Orthorhombic WIr5Pd2 from first principles

This crystal was built from WPt5Pd2 (Fmmm) by replacing Pt by Ir.

We optimised the atoms and lattice with plane-wave PBEsol in Quantum ESPRESSO, keeping the symmetry. For comparison we relaxed it with the machine-learned potential MACE-MPA-0.

Computing times, on virtual CPUs of a shared Intel Xeon server
Method | k-points | One run
PBEsol (Quantum ESPRESSO) | 10×10×10 | 3.4 min on 16 CPUs
r2SCAN (VASP) | 10×10×10 | not given
r2SCAN-L (VASP) | 10×10×10 | not given
MACE-MPA-0 | n/a | under 1 s on 1 CPU
One run is the wall time to compute the 8-atom cell from scratch, at fixed geometry with those k-points, plus any analysis of its bands, orbitals and charges, which differs between methods.

The density of states is a broadened average over interpolated bands, and can be 20% or more from the value at the Fermi level itself.

Property | PBEsol | MACE-MPA-0
Formation energy (eV/atom) | −0.086 | −0.067
Volume per atom (Å³) | 14.28 | 14.74
Bulk modulus (GPa) | n/a | 306
Density of states at E_F (states/eV per atom) | 0.88 | n/a

It has no band gap in PBEsol, and the states at the Fermi level are mainly Ir d and Pd d.

At 0 K, MACE-MPA-0 finds no imaginary vibration in a supercell of 64 atoms.

The crystal is orthorhombic, Fmmm (No. 69), with a = 5.457 Å, b = 7.625 Å, c = 10.986 Å. Its sites are Pd 8i (0, 0, 0.2507); W 4a (0, 0, 0); Ir 4b (0, 0, 1/2), 16j (1/4, 1/4, 0.1218).